Relaxed structures: MgZn5SeTe5

In MgZn5SeTe5, every Zn atom was replaced by Cd or Hg. Each began in the structure of MgZn5SeTe5, and the atoms and the lattice relaxed within its symmetry.

MgZn5SeTe5 (P3m1), relaxed in LDA (SIESTA):
{"group": "P3m1", "cell": {"a": 4.283, "c": 20.918}, "sites": [["Mg", "1a", 0, 0, 0.0928], ["Se", "1b", "1/3", "2/3", 0.1287], ["Te", "1a", 0, 0, 0.4561], ["Te", "1a", 0, 0, 0.9598], ["Te", "1b", "1/3", "2/3", 0.6239], ["Te", "1c", "2/3", "1/3", 0.2884], ["Te", "1c", "2/3", "1/3", 0.7916], ["Zn", "1a", 0, 0, 0.5818], ["Zn", "1b", "1/3", "2/3", 0.2462], ["Zn", "1b", "1/3", "2/3", 0.7496], ["Zn", "1c", "2/3", "1/3", 0.4141], ["Zn", "1c", "2/3", "1/3", 0.917]]}

MgCd5SeTe5 (P3m1), relaxed in PBEsol (Quantum ESPRESSO):
{"group": "P3m1", "cell": {"a": 4.541, "c": 22.181}, "sites": [["Cd", "1a", 0, 0, 0.5817], ["Cd", "1b", "1/3", "2/3", 0.2393], ["Cd", "1b", "1/3", "2/3", 0.7526], ["Cd", "1c", "2/3", "1/3", 0.4107], ["Cd", "1c", "2/3", "1/3", 0.9233], ["Mg", "1a", 0, 0, 0.0934], ["Se", "1b", "1/3", "2/3", 0.12], ["Te", "1a", 0, 0, 0.4549], ["Te", "1a", 0, 0, 0.9677], ["Te", "1b", "1/3", "2/3", 0.6258], ["Te", "1c", "2/3", "1/3", 0.284], ["Te", "1c", "2/3", "1/3", 0.7967]]}

MgCd5SeTe5 (P3m1), relaxed in LDA (SIESTA):
{"group": "P3m1", "cell": {"a": 4.507, "c": 22.004}, "sites": [["Cd", "1a", 0, 0, 0.5817], ["Cd", "1b", "1/3", "2/3", 0.24], ["Cd", "1b", "1/3", "2/3", 0.7524], ["Cd", "1c", "2/3", "1/3", 0.411], ["Cd", "1c", "2/3", "1/3", 0.9228], ["Mg", "1a", 0, 0, 0.0935], ["Se", "1b", "1/3", "2/3", 0.1202], ["Te", "1a", 0, 0, 0.455], ["Te", "1a", 0, 0, 0.9672], ["Te", "1b", "1/3", "2/3", 0.6257], ["Te", "1c", "2/3", "1/3", 0.2843], ["Te", "1c", "2/3", "1/3", 0.7963]]}

MgHg5SeTe5 (P3m1), relaxed in PBEsol (Quantum ESPRESSO):
{"group": "P3m1", "cell": {"a": 4.561, "c": 22.217}, "sites": [["Hg", "1a", 0, 0, 0.5817], ["Hg", "1b", "1/3", "2/3", 0.2388], ["Hg", "1b", "1/3", "2/3", 0.7532], ["Hg", "1c", "2/3", "1/3", 0.4105], ["Hg", "1c", "2/3", "1/3", 0.924], ["Mg", "1a", 0, 0, 0.094], ["Se", "1b", "1/3", "2/3", 0.1181], ["Te", "1a", 0, 0, 0.4548], ["Te", "1a", 0, 0, 0.9679], ["Te", "1b", "1/3", "2/3", 0.6261], ["Te", "1c", "2/3", "1/3", 0.2836], ["Te", "1c", "2/3", "1/3", 0.7972]]}

MgHg5SeTe5 (P3m1), relaxed in LDA (SIESTA):
{"group": "P3m1", "cell": {"a": 4.548, "c": 22.104}, "sites": [["Hg", "1a", 0, 0, 0.5817], ["Hg", "1b", "1/3", "2/3", 0.2381], ["Hg", "1b", "1/3", "2/3", 0.7535], ["Hg", "1c", "2/3", "1/3", 0.4102], ["Hg", "1c", "2/3", "1/3", 0.9249], ["Mg", "1a", 0, 0, 0.0946], ["Se", "1b", "1/3", "2/3", 0.1172], ["Te", "1a", 0, 0, 0.4546], ["Te", "1a", 0, 0, 0.9682], ["Te", "1b", "1/3", "2/3", 0.6262], ["Te", "1c", "2/3", "1/3", 0.283], ["Te", "1c", "2/3", "1/3", 0.7977]]}

MgCd5SeTe5 (P3m1), held on the lattice of MgZn5SeTe5, relaxed in r2SCAN (VASP):
{"group": "P3m1", "cell": {"a": 4.308, "c": 21.077}, "sites": [["Cd", "1a", 0, 0, 0.581], ["Cd", "1b", "1/3", "2/3", 0.2345], ["Cd", "1b", "1/3", "2/3", 0.7537], ["Cd", "1c", "2/3", "1/3", 0.4083], ["Cd", "1c", "2/3", "1/3", 0.9262], ["Mg", "1a", 0, 0, 0.0978], ["Se", "1b", "1/3", "2/3", 0.1139], ["Te", "1a", 0, 0, 0.4542], ["Te", "1a", 0, 0, 0.9725], ["Te", "1b", "1/3", "2/3", 0.6269], ["Te", "1c", "2/3", "1/3", 0.2815], ["Te", "1c", "2/3", "1/3", 0.7995]]}

MgCd5SeTe5 (P3m1), held on the lattice of MgZn5SeTe5, relaxed in PBEsol (Quantum ESPRESSO):
{"group": "P3m1", "cell": {"a": 4.282, "c": 20.927}, "sites": [["Cd", "1a", 0, 0, 0.5808], ["Cd", "1b", "1/3", "2/3", 0.2321], ["Cd", "1b", "1/3", "2/3", 0.7543], ["Cd", "1c", "2/3", "1/3", 0.4073], ["Cd", "1c", "2/3", "1/3", 0.9276], ["Mg", "1a", 0, 0, 0.1009], ["Se", "1b", "1/3", "2/3", 0.1112], ["Te", "1a", 0, 0, 0.4536], ["Te", "1a", 0, 0, 0.9744], ["Te", "1b", "1/3", "2/3", 0.6272], ["Te", "1c", "2/3", "1/3", 0.2801], ["Te", "1c", "2/3", "1/3", 0.8006]]}

MgCd5SeTe5 (P3m1), held on the lattice of MgZn5SeTe5, relaxed in LDA (SIESTA):
{"group": "P3m1", "cell": {"a": 4.283, "c": 20.918}, "sites": [["Cd", "1a", 0, 0, 0.5809], ["Cd", "1b", "1/3", "2/3", 0.2337], ["Cd", "1b", "1/3", "2/3", 0.754], ["Cd", "1c", "2/3", "1/3", 0.4079], ["Cd", "1c", "2/3", "1/3", 0.9268], ["Mg", "1a", 0, 0, 0.0999], ["Se", "1b", "1/3", "2/3", 0.1125], ["Te", "1a", 0, 0, 0.4538], ["Te", "1a", 0, 0, 0.9732], ["Te", "1b", "1/3", "2/3", 0.6269], ["Te", "1c", "2/3", "1/3", 0.2807], ["Te", "1c", "2/3", "1/3", 0.7998]]}
